Relaxed structures: CoZnSiO4

Biaxial strain was applied to CoZnSiO4 in the (100) plane. Positive strain is tensile. Indices refer to the conventional cell of the ordered crystal (Imma). The atoms and the rest of the lattice relaxed, so that the only stress is the imposed one.

CoZnSiO4 (Imma), -2% biaxial strain in the (100) plane, spin-polarized, relaxed in PBEsol (VASP):
{"group": "Imma", "cell": {"a": 5.644, "b": 5.705, "c": 8.246}, "sites": [["Co", "4e", 0, 0.25, 0.3625], ["O", "8h", 0, 0.0046, 0.7897], ["O", "8i", 0.2143, 0.25, 0.0016], ["Si", "4a", 0, 0, 0], ["Zn", "4d", 0.25, 0.25, 0.75]]}

CoZnSiO4 (Imma), -1% biaxial strain in the (100) plane, spin-polarized, relaxed in PBEsol (VASP):
{"group": "Imma", "cell": {"a": 5.658, "b": 5.702, "c": 8.33}, "sites": [["Co", "4e", 0, 0.25, 0.8868], ["O", "8h", 0, 0.0364, 0.2485], ["O", "8i", 0.2454, 0.25, 0.4596], ["Si", "4c", 0.25, 0.25, 0.25], ["Zn", "4b", 0, 0, 0.5]]}

CoZnSiO4 (Imma), +1% biaxial strain in the (100) plane, spin-polarized, relaxed in PBEsol (VASP):
{"group": "Imma", "cell": {"a": 5.576, "b": 5.817, "c": 8.499}, "sites": [["Co", "4e", 0, 0.25, 0.3867], ["O", "8h", 0, 0.0382, 0.7485], ["O", "8i", 0.2451, 0.25, 0.9583], ["Si", "4d", 0.25, 0.25, 0.75], ["Zn", "4a", 0, 0, 0]]}

CoZnSiO4 (Imma), +2% biaxial strain in the (100) plane, spin-polarized, relaxed in PBEsol (VASP):
{"group": "Imma", "cell": {"a": 5.542, "b": 5.875, "c": 8.583}, "sites": [["Co", "4e", 0, 0.25, 0.3872], ["O", "8h", 0, 0.0394, 0.7485], ["O", "8i", 0.2448, 0.25, 0.9577], ["Si", "4d", 0.25, 0.25, 0.75], ["Zn", "4a", 0, 0, 0]]}

CoZnSiO4 (Imma), +2% biaxial strain in the (100) plane, other dimensions held, spin-polarized, relaxed in PBEsol (VASP):
{"group": "Imma", "cell": {"a": 5.615, "b": 5.875, "c": 8.583}, "sites": [["Co", "4e", 0, 0.25, 0.3889], ["O", "8h", 0, 0.0394, 0.7481], ["O", "8i", 0.2439, 0.25, 0.9575], ["Si", "4d", 0.25, 0.25, 0.75], ["Zn", "4a", 0, 0, 0]]}
